Relaxed structures: Hf4NbN5

Biaxial strain was applied to Hf4NbN5 in the (100) plane. Positive strain is tensile. Indices refer to the conventional cell of the ordered crystal (I4/mmm). On the cubic axes of the simpler crystal in which Nb and Hf aren't told apart, (100) is of the type {110}. The atoms and the rest of the lattice relaxed, so that the only stress is the imposed one.

Hf4NbN5 (I4/mmm), unstable to distortion according to a learned potential, relaxed in PBE (VASP):
{"group": "I4/mmm", "cell": {"a": 3.186, "c": 22.65}, "sites": [["Hf", "4e", 0, 0, 0.201], ["Hf", "4e", 0, 0, 0.4032], ["N", "2b", 0, 0, 0.5], ["N", "4e", 0, 0, 0.1009], ["N", "4e", 0, 0, 0.3021], ["Nb", "2a", 0, 0, 0]]}

Hf4NbN5 (I4/mmm), -2.4% biaxial strain in the (100) plane, relaxed in PBE (VASP):
{"group": "Immm", "cell": {"a": 3.11, "b": 3.248, "c": 22.107}, "sites": [["Hf", "4i", 0, 0, 0.2004], ["Hf", "4i", 0, 0, 0.4025], ["N", "2c", 0, 0, 0.5], ["N", "4i", 0, 0, 0.1006], ["N", "4i", 0, 0, 0.3014], ["Nb", "2a", 0, 0, 0]]}

Hf4NbN5 (I4/mmm), -1.2% biaxial strain in the (100) plane, relaxed in PBE (VASP):
{"group": "Immm", "cell": {"a": 3.148, "b": 3.217, "c": 22.379}, "sites": [["Hf", "4i", 0, 0, 0.2007], ["Hf", "4i", 0, 0, 0.4028], ["N", "2c", 0, 0, 0.5], ["N", "4i", 0, 0, 0.1007], ["N", "4i", 0, 0, 0.3017], ["Nb", "2a", 0, 0, 0]]}

Hf4NbN5 (I4/mmm), +1.2% biaxial strain in the (100) plane, relaxed in PBE (VASP):
{"group": "Immm", "cell": {"a": 3.16, "b": 3.224, "c": 22.923}, "sites": [["Hf", "4i", 0, 0, 0.2013], ["Hf", "4i", 0, 0, 0.4037], ["N", "2c", 0, 0, 0.5], ["N", "4i", 0, 0, 0.101], ["N", "4i", 0, 0, 0.3025], ["Nb", "2a", 0, 0, 0]]}

Hf4NbN5 (I4/mmm), +2.4% biaxial strain in the (100) plane, relaxed in PBE (VASP):
{"group": "Immm", "cell": {"a": 3.134, "b": 3.263, "c": 23.194}, "sites": [["Hf", "4i", 0, 0, 0.2015], ["Hf", "4i", 0, 0, 0.4043], ["N", "2c", 0, 0, 0.5], ["N", "4i", 0, 0, 0.101], ["N", "4i", 0, 0, 0.3028], ["Nb", "2a", 0, 0, 0]]}

Hf4NbN5 (I4/mmm), +2.4% biaxial strain in the (100) plane, other dimensions held, relaxed in PBE (VASP):
{"group": "Immm", "cell": {"a": 3.186, "b": 3.263, "c": 23.194}, "sites": [["Hf", "4i", 0, 0, 0.2013], ["Hf", "4i", 0, 0, 0.4043], ["N", "2c", 0, 0, 0.5], ["N", "4i", 0, 0, 0.101], ["N", "4i", 0, 0, 0.3025], ["Nb", "2a", 0, 0, 0]]}
